Relaxed structures: Hf4ZrC2N3

Films of Hf4ZrC2N3 with (010) faces were cut to different thicknesses. Each has the bulk's composition, and bare surfaces. Indices refer to the conventional cell of the ordered crystal (Imm2). The in-plane lattice was held at the bulk's, and all atoms relaxed.

Hf4ZrC2N3 (Imm2), relaxed in PBE (Quantum ESPRESSO):
{"group": "Imm2", "cell": {"a": 3.255, "b": 4.593, "c": 16.263}, "sites": [["C", "2b", 0, 0.5, 0.0017], ["C", "2b", 0, 0.5, 0.7982], ["Hf", "2a", 0, 0, 0.2018], ["Hf", "2a", 0, 0, 0.3999], ["Hf", "2a", 0, 0, 0.5985], ["Hf", "2a", 0, 0, 0.9987], ["N", "2b", 0, 0.5, 0.1981], ["N", "2b", 0, 0.5, 0.4024], ["N", "2b", 0, 0.5, 0.5996], ["Zr", "2a", 0, 0, 0.801]]}

The (010) surface of Hf4ZrC2N3 (Imm2), 4.6 Å film, relaxed in PBE (Quantum ESPRESSO):
20
Lattice="16.263 0 0 0 3.2553 0 0 0 15.2938" pbc="T T F"
C 3.295 0 6.403
N 9.701 0 6.531
N 13.014 0 6.529
C 16.225 0 6.46
Hf 1.652 1.628 6.52
Hf 14.635 1.628 6.541
N 6.553 0 6.598
Hf 4.841 1.628 6.582
Hf 8.17 1.628 6.643
Zr 11.359 1.628 6.603
Hf 0.039 0 8.651
Zr 3.227 0 8.691
Hf 12.972 0 8.712
N 14.685 1.628 8.696
Hf 6.503 0 8.753
Hf 9.784 0 8.774
N 1.57 1.628 8.762
N 4.882 1.628 8.764
C 8.094 1.628 8.834
C 11.427 1.628 8.891

The (010) surface of Hf4ZrC2N3 (Imm2), 6.9 Å film, relaxed in PBE (Quantum ESPRESSO):
30
Lattice="16.263 0 0 0 3.2553 0 0 0 17.5876" pbc="T T F"
C 3.294 0 6.436
N 9.706 0 6.448
N 6.551 0 6.484
N 13.011 0 6.48
C 16.231 0 6.477
Hf 1.628 1.628 6.588
Hf 4.867 1.628 6.622
Hf 8.143 1.628 6.62
Zr 11.376 1.628 6.604
Hf 14.641 1.628 6.627
Hf 0.037 0 8.794
Zr 3.241 0 8.794
Hf 6.516 0 8.794
Hf 9.767 0 8.794
Hf 12.966 0 8.794
N 1.594 1.628 8.794
N 4.902 1.628 8.794
C 8.118 1.628 8.794
C 11.396 1.628 8.794
N 14.64 1.628 8.794
Hf 1.628 1.628 11
Hf 4.867 1.628 10.966
Hf 8.143 1.628 10.968
Zr 11.376 1.628 10.984
Hf 14.641 1.628 10.961
N 6.551 0 11.104
N 9.706 0 11.139
N 13.011 0 11.107
C 16.231 0 11.111
C 3.294 0 11.152

The (010) surface of Hf4ZrC2N3 (Imm2), 9.2 Å film, relaxed in PBE (Quantum ESPRESSO):
40
Lattice="16.263 0 0 0 3.2553 0 0 0 19.8813" pbc="T T F"
C 3.298 0 6.446
N 6.547 0 6.53
N 9.712 0 6.499
N 13.003 0 6.513
C 16.23 0 6.457
Hf 1.626 1.628 6.551
Hf 4.878 1.628 6.606
Hf 8.139 1.628 6.646
Zr 11.373 1.628 6.609
Hf 14.641 1.628 6.595
N 1.595 1.628 8.687
N 4.902 1.628 8.714
C 11.399 1.628 8.742
N 14.642 1.628 8.704
Hf 0.014 0 8.798
Zr 3.244 0 8.814
Hf 12.982 0 8.844
C 8.117 1.628 8.776
Hf 6.528 0 8.871
Hf 9.76 0 8.87
Hf 1.629 1.628 11.011
Hf 4.85 1.628 11.038
Hf 14.659 1.628 11.01
C 3.267 0 11.139
C 16.249 0 11.105
Hf 8.146 1.628 11.083
Zr 11.375 1.628 11.068
N 6.511 0 11.178
N 9.727 0 11.195
N 13.033 0 11.167
Hf 0.007 0 13.235
Zr 3.241 0 13.272
Hf 6.51 0 13.286
Hf 9.757 0 13.33
Hf 13.009 0 13.275
N 1.581 1.628 13.382
N 4.872 1.628 13.369
C 8.099 1.628 13.424
C 11.43 1.628 13.435
N 14.678 1.628 13.352
